Relaxed structures: Sb2S3

Biaxial strain was applied to a sheet of Sb2S3 in its plane. Positive strain is tensile. Only the atoms relaxed in the strained cells.

A sheet of Sb2S3, +2.25% biaxial strain in its plane, relaxed in PBEsol (GPAW):
10
Lattice="10.9493 0 0 0 3.8867 0 0 0 17.7208" pbc="T T F"
S 3.361 0.972 6.485
Sb 5.004 2.915 7.201
S 0.591 2.915 7.39
S 6.872 0.972 8.281
Sb 1.786 0.972 8.518
Sb 9.163 2.915 9.203
S 4.077 2.915 9.44
S 10.358 0.972 10.331
Sb 5.946 0.972 10.519
S 7.589 2.915 11.236
